Crystal record: Bi2Sb2SSe5 (C2/m)

Bi2Sb2SSe5 was modelled from Bi2Sb2STe5 (C2/m; itself made from Sb2Te3 by substitution) by replacing Te by Se.

Method
Quantum ESPRESSO relaxed the cell in PBE+D3(BJ), with GBRV 1.5 ultrasoft PBE pseudopotentials, cutoffs of 45 Ry for the orbitals and 360 Ry for the density, and Gaussian smearing of 0.02 eV. That geometry also served for the hybrid HSE06@PBE (GPAW). A copy was also relaxed with the machine-learned potential PET-MAD-S 1.6+D3(BJ).

Computing times, on virtual CPUs of a shared server
Method | k-points | One run
PBE+D3(BJ) (Quantum ESPRESSO) | 6×4×6 | not given
r2SCAN (GPAW) | 6×4×6 | 11 min on 8 CPUs
HSE06@PBE (GPAW) | 4×2×4 | 5.5 min on 8 CPUs
PET-MAD-S 1.6+D3(BJ) | n/a | under 1 s on 1 CPU
One run is the wall time to compute the 10-atom cell from scratch, at fixed geometry with those k-points, plus any analysis of its bands, orbitals and charges, which differs between methods.

Spin-orbit coupling is left out of the properties listed below, though the crystal holds Bi. The formation energy's elemental references include the S8 molecule.

Properties
Band gap (eV): HSE06@PBE gives 0.08
Formation energy (eV/atom): PBE+D3(BJ) gives −0.346, PET-MAD-S 1.6+D3(BJ) gives −0.377
Volume per atom (Å³): PBE+D3(BJ) gives 26.73, PET-MAD-S 1.6+D3(BJ) gives 27.40
Bulk modulus (GPa): PET-MAD-S 1.6+D3(BJ) gives 38

Stability
At 0 K, PET-MAD-S 1.6+D3(BJ) finds it unstable, with imaginary vibration in a supercell of 80 atoms (down to 45i cm⁻¹).

Structure
The crystal is monoclinic (C2/m). Its primitive cell in fractional coordinates:
a, b, c = 4.058, 7.041, 9.642 Å; α, β, γ = 96.8°, 102.15°, 90°
S 0.5 0.5 0
Sb 0.0962 0.6936 0.1924
Sb 0.9038 0.3064 0.8076
Se 0.8158 0.5941 0.6315
Se 0.6799 0.8818 0.3598
Se 0 0 0
Se 0.3201 0.1182 0.6402
Se 0.1842 0.4059 0.3685
Bi 0.4005 0.7946 0.801
Bi 0.5995 0.2054 0.199